La2PtNiB2N2 (P-4m2)

La2PtNiB2N2 was modelled from La2RhNiB2N2 (P-4m2) by replacing Rh by Pt.

Method
Structure relaxed by r2SCAN in our DFT code. Relaxed separately: the hybrid HSE06 (our DFT code).

Computing times, on virtual CPUs of a shared AMD EPYC server
Method | k-points | One run
r2SCAN (our DFT code) | 9×9×5 | 52 s on 1 CPU
MS0 (VASP) | 9×9×5 | not given
SCAN (VASP) | 9×9×5 | not given
HSE06 (our DFT code) | 7×7×4 | 1.9 min on 2 CPUs
HISS+SOC (our DFT code) | 7×7×4 | 2.2 min on 8 CPUs
PBEsol+DMFT (w2dynamics) | 10×10×4 | not given
One run is the wall time to compute the 8-atom cell from scratch, at fixed geometry with those k-points, plus any analysis of its bands, orbitals and charges, which differs between methods. DMFT's k-points and times are for primitive cells, which can have fewer atoms, and one run covers its bands and all the iterations of its loop.

The properties listed below are for a state with no moment on Ni. The resistivity is only the part that phonons cause in a perfect, ordered crystal, by the Boltzmann equation with harmonic phonons and no thermal expansion. In tests, half of 74 compounds measured 1.1 to 2 times r2SCAN's value, or 1.2 to 2.1 times PBEsol's, in part from their defects. A quarter measured more, carbides often several times as much, and a few about a third less than was computed. Spin-orbit coupling is left out, and can matter with Pt: in tests with Ta, W, Re, Ir and Pt, leaving it out put the resistivity 4 to 36% low. The mean over directions is the inverse of the mean conductivity, and is near a polycrystal's value. HSE06 tends to make a metal's bands too wide and its moments too large, so a GGA is often nearer to measurement.

Structure
The crystal is tetragonal (P-4m2). Its primitive cell in JSON:
{"lattice_angstrom": [[3.7463, 0.0, 0.0], [0.0, 3.7463, 0.0], [0.0, 0.0, 7.8269]], "species": ["B", "B", "N", "N", "Ni", "Pt", "La", "La"], "fractional": [[0.0, 0.5, 0.8423], [0.5, 0.0, 0.1577], [0.0, 0.5, 0.6576], [0.5, 0.0, 0.3424], [0.0, 0.0, 0.0], [0.5, 0.5, 0.0], [0.0, 0.5, 0.3312], [0.5, 0.0, 0.6688]]}

Properties
Property | Method and value
Formation energy (eV/atom) | r2SCAN gives −1.166, HSE06 gives −1.101
Volume per atom (Å³) | r2SCAN gives 13.73, HSE06 gives 13.60
Resistivity from phonons at 300 K (mean over directions), in μΩ cm | r2SCAN gives 35.1
Bulk modulus (GPa) | HSE06 gives 170

It has no band gap in r2SCAN. It has none in HSE06 or HISS+SOC either. Dynamical mean-field theory (PBEsol+DMFT in w2dynamics; U = 8.9 eV and J = 0.93 eV on Ni d; a static U of 6 eV on N p; no 4f states) describes the paramagnet at 600 K. Such results depend on U and J, and some true Mott insulators stay metals. The paramagnet is a Fermi liquid. It has a mass enhancement of 1.1 and no large unscreened d moment.

Stability
At 0 K, r2SCAN finds no imaginary vibration in a supercell of 256 atoms.